Relaxed structures: BiSb3Se6

In BiSb3Se6, one Se atom in 24 (site 4 of 6) was replaced by S, Cl or Br. All runs used one cell of 40 atoms, in which the atoms and the lattice relaxed.

BiSb3Se6 (P21/m), relaxed in r2SCAN:
{"group": "P2_1/m", "cell": {"a": 11.939, "b": 4.059, "c": 12.682, "beta": 105.1}, "sites": [["Bi", "2e", 0.171, 0.75, 0.4849], ["Sb", "2e", 0.0655, 0.25, 0.8353], ["Sb", "2e", 0.3559, 0.75, 0.9356], ["Sb", "2e", 0.4163, 0.25, 0.3579], ["Se", "2e", 0.0219, 0.25, 0.378], ["Se", "2e", 0.1299, 0.75, 0.9806], ["Se", "2e", 0.2502, 0.25, 0.7661], ["Se", "2e", 0.2554, 0.75, 0.2957], ["Se", "2e", 0.3853, 0.25, 0.5536], ["Se", "2e", 0.4149, 0.25, 0.0923]]}

S substituting for Se (site 4 of 6) in BiSb3Se6 (P21/m), 1 in 24, relaxed in r2SCAN:
40
Lattice="0 -8.1081 0 11.8995 0 0.116 -3.3592 -4.0541 12.1908" pbc="T T T"
Se 10.263 -7.088 0.359
Se 10.263 -3.047 0.359
Sb 7.436 -7.096 0.893
Sb 7.436 -3.039 0.893
Se 4.577 -7.101 1.152
Se 4.577 -3.035 1.152
Sb 10.575 -1.014 2.129
Sb 10.552 -5.068 2.158
Se 8.123 -5.068 3.011
Se 8.145 -1.014 2.981
Se 2.121 -9.122 3.64
Se 2.078 -5.068 3.63
Sb 3.802 -7.077 4.418
Sb 3.802 -3.059 4.418
Se -0.981 -7.095 4.6
Se -0.981 -3.04 4.6
Se 5.825 -9.122 5.531
S 5.768 -5.068 5.622
Bi 0.423 -9.122 5.931
Bi 0.428 -5.068 5.936
Bi 8.116 -7.079 6.329
Bi 8.116 -3.056 6.329
Se 2.737 -7.091 6.79
Se 2.737 -3.044 6.79
Se 9.526 -9.122 7.627
Se 9.546 -5.068 7.67
Sb 4.802 -9.122 7.927
Sb 4.791 -5.068 7.868
Se 6.507 -7.093 8.662
Se 6.507 -3.042 8.662
Se 0.398 -11.141 9.333
Se 0.398 -7.102 9.333
Sb -2.04 -11.149 10.152
Sb -2.04 -7.095 10.152
Se 3.928 -9.122 11.168
Se 3.93 -5.068 11.181
Sb 1.071 -9.122 11.426
Sb 1.081 -5.068 11.442
Se -1.768 -9.122 11.941
Se -1.771 -5.068 11.936

S substituting for Se (site 4 of 6) in BiSb3Se6 (P21/m), 1 in 24, relaxed in PBEsol:
40
Lattice="0 -8.0338 0 11.79 0 0.0723 -3.3662 -4.0169 11.4852" pbc="T T T"
Se 10.2 -7.02 0.267
Se 10.2 -3.022 0.267
Sb 7.438 -7.035 0.866
Sb 7.438 -3.007 0.866
Se 4.538 -7.035 1.099
Se 4.538 -3.007 1.099
Sb 10.62 -5.021 2.096
Sb 10.66 -1.004 2.051
Se 8.182 -9.038 2.931
Se 8.134 -5.021 2.963
Se 2.019 -9.038 3.406
Se 1.969 -5.021 3.395
Sb 3.721 -7.009 4.095
Sb 3.721 -3.033 4.095
Se -0.961 -7.031 4.362
Se -0.961 -3.011 4.362
Se 5.756 -9.038 5.027
S 5.721 -5.021 5.128
Bi 7.989 -7.01 5.698
Bi 7.989 -3.033 5.698
Bi 0.433 -9.038 5.834
Bi 0.427 -5.021 5.834
Se 2.686 -7.026 6.538
Se 2.686 -3.016 6.538
Se 9.377 -9.038 7.148
Se 9.394 -5.021 7.184
Sb 4.771 -5.021 7.443
Sb 4.752 -9.038 7.491
Se 6.482 -7.031 8.16
Se 6.482 -3.011 8.16
Se 0.248 -7.036 8.616
Se 0.248 -3.007 8.616
Sb -2.236 -11.044 9.478
Sb -2.236 -7.032 9.478
Se 3.864 -9.038 10.453
Se 3.865 -5.021 10.46
Sb 0.958 -9.038 10.686
Sb 0.967 -5.021 10.69
Se -1.802 -9.038 11.289
Se -1.803 -5.021 11.283

Cl substituting for Se (site 4 of 6) in BiSb3Se6 (P21/m), 1 in 24, relaxed in r2SCAN:
40
Lattice="0 -8.2058 0 11.9391 0 0.0899 -3.3993 -4.1029 12.1073" pbc="T T T"
Se 10.438 -7.163 0.352
Se 10.438 -3.094 0.352
Sb 7.54 -7.141 0.749
Sb 7.54 -3.116 0.749
Se 4.725 -7.17 1.062
Se 4.725 -3.087 1.062
Sb 10.63 -5.129 2.094
Sb 10.611 -1.026 2.121
Se 8.075 -5.129 2.722
Se 8.16 -1.026 2.871
Se 2.044 -9.232 3.642
Se 1.992 -5.129 3.654
Sb 3.684 -7.197 4.372
Sb 3.684 -3.06 4.372
Se -1.029 -7.189 4.627
Se -1.029 -3.069 4.627
Se 5.81 -9.232 5.428
Cl 5.879 -5.129 5.497
Bi 0.338 -9.232 6.014
Bi 0.292 -5.129 5.972
Bi 8.149 -7.189 6.333
Bi 8.149 -3.069 6.333
Se 2.692 -7.203 6.767
Se 2.692 -3.054 6.767
Se 9.478 -9.232 7.656
Se 9.507 -5.129 7.658
Sb 4.682 -9.232 7.764
Sb 4.768 -5.129 8.152
Se 6.45 -7.174 8.628
Se 6.45 -3.083 8.628
Se 0.316 -11.297 9.225
Se 0.316 -7.166 9.225
Sb -2.082 -11.282 10.165
Sb -2.082 -7.181 10.165
Se 3.982 -5.129 10.806
Se 3.977 -9.232 10.995
Sb 1.068 -5.129 11.214
Sb 1.101 -9.232 11.322
Se -1.692 -9.232 11.905
Se -1.672 -5.129 11.898

Cl substituting for Se (site 4 of 6) in BiSb3Se6 (P21/m), 1 in 24, relaxed in PBEsol:
40
Lattice="0 -8.1092 0 11.8677 0 0.098 -3.3652 -4.0546 11.3555" pbc="T T T"
Se 10.286 -7.083 0.3
Se 10.286 -3.054 0.3
Sb 7.525 -7.066 0.866
Sb 7.525 -3.071 0.866
Se 4.585 -7.11 1.052
Se 4.585 -3.027 1.052
Sb 10.751 -5.068 2.107
Sb 10.742 -1.014 2.084
Se 8.221 -5.068 2.904
Se 8.271 -9.123 2.963
Se 2.004 -9.123 3.405
Se 1.973 -5.068 3.377
Sb 3.689 -7.129 4.035
Sb 3.689 -3.007 4.035
Se -0.896 -7.106 4.323
Se -0.896 -3.03 4.323
Se 5.776 -9.123 4.927
Cl 5.748 -5.068 5.011
Bi 8.217 -7.111 5.571
Bi 8.217 -3.025 5.571
Bi 0.461 -5.068 5.837
Bi 0.444 -9.123 5.934
Se 2.693 -7.104 6.51
Se 2.693 -3.033 6.51
Se 9.403 -9.123 7.117
Se 9.443 -5.068 7.118
Sb 4.801 -9.123 7.381
Sb 4.769 -5.068 7.608
Se 6.51 -7.074 8.034
Se 6.51 -3.062 8.034
Se 0.185 -7.107 8.496
Se 0.185 -3.029 8.496
Sb -2.288 -11.158 9.404
Sb -2.288 -7.088 9.404
Se 3.929 -5.068 10.308
Se 3.912 -9.123 10.373
Sb 0.974 -5.068 10.535
Sb 0.97 -9.123 10.563
Se -1.792 -9.123 11.168
Se -1.765 -5.068 11.168

Br substituting for Se (site 4 of 6) in BiSb3Se6 (P21/m), 1 in 24, relaxed in r2SCAN:
40
Lattice="0 -8.2202 0 11.9714 0 0.0491 -3.4464 -4.1101 12.2052" pbc="T T T"
Se 10.509 -7.191 0.304
Se 10.509 -3.084 0.304
Sb 7.573 -7.149 0.677
Sb 7.573 -3.126 0.677
Se 4.801 -7.167 1.076
Se 4.801 -3.108 1.076
Sb 10.687 -5.138 2.012
Sb 10.61 -1.028 2.089
Se 8.119 -5.138 2.606
Se 8.14 -1.028 2.784
Se 1.955 -9.248 3.669
Se 1.948 -5.138 3.687
Sb 3.621 -7.229 4.404
Sb 3.621 -3.047 4.404
Se -1.094 -7.199 4.677
Se -1.094 -3.076 4.677
Se 5.786 -9.248 5.443
Br 5.905 -5.138 5.359
Bi 0.288 -9.248 6.035
Bi 0.254 -5.138 5.994
Bi 8.172 -7.216 6.423
Bi 8.172 -3.059 6.423
Se 2.65 -7.219 6.804
Se 2.65 -3.056 6.804
Se 9.514 -5.138 7.717
Sb 4.668 -9.248 7.78
Se 9.514 -9.248 7.753
Sb 4.747 -5.138 8.202
Se 6.428 -7.194 8.681
Se 6.428 -3.081 8.681
Se 0.304 -11.332 9.345
Se 0.304 -7.163 9.345
Sb -2.095 -11.302 10.295
Sb -2.095 -7.194 10.295
Se 3.936 -5.138 10.798
Se 3.934 -9.248 11.01
Sb 1.044 -5.138 11.296
Sb 1.098 -9.248 11.431
Se -1.709 -9.248 12.026
Se -1.679 -5.138 12.024

Br substituting for Se (site 4 of 6) in BiSb3Se6 (P21/m), 1 in 24, relaxed in PBEsol:
40
Lattice="0 -8.1187 0 11.927 0 0.0661 -3.4128 -4.0594 11.3565" pbc="T T T"
Se 10.342 -7.102 0.262
Se 10.342 -3.047 0.262
Sb 7.581 -7.067 0.837
Sb 7.581 -3.082 0.837
Se 4.633 -7.116 1.058
Se 4.633 -3.033 1.058
Sb 10.838 -5.074 2.04
Sb 10.767 -1.015 2.072
Se 8.319 -5.074 2.848
Se 8.291 -9.134 2.936
Se 1.928 -9.134 3.394
Se 1.95 -5.074 3.375
Sb 3.642 -7.16 4.018
Sb 3.642 -2.988 4.018
Se -0.925 -7.113 4.329
Se -0.925 -3.035 4.329
Se 5.766 -9.134 4.891
Br 5.785 -5.074 4.862
Bi 8.261 -7.131 5.557
Bi 8.261 -3.018 5.557
Bi 0.453 -5.074 5.838
Bi 0.42 -9.134 5.932
Se 2.674 -7.116 6.507
Se 2.674 -3.033 6.507
Se 9.439 -9.134 7.111
Se 9.471 -5.074 7.093
Sb 4.813 -9.134 7.349
Sb 4.766 -5.074 7.612
Se 6.518 -7.084 8.009
Se 6.518 -3.064 8.009
Se 0.163 -7.112 8.505
Se 0.163 -3.036 8.505
Sb -2.307 -11.174 9.417
Sb -2.307 -7.093 9.417
Se 3.892 -9.134 10.343
Se 3.913 -5.074 10.283
Sb 0.952 -5.074 10.545
Sb 0.956 -9.134 10.572
Se -1.814 -9.134 11.176
Se -1.783 -5.074 11.181
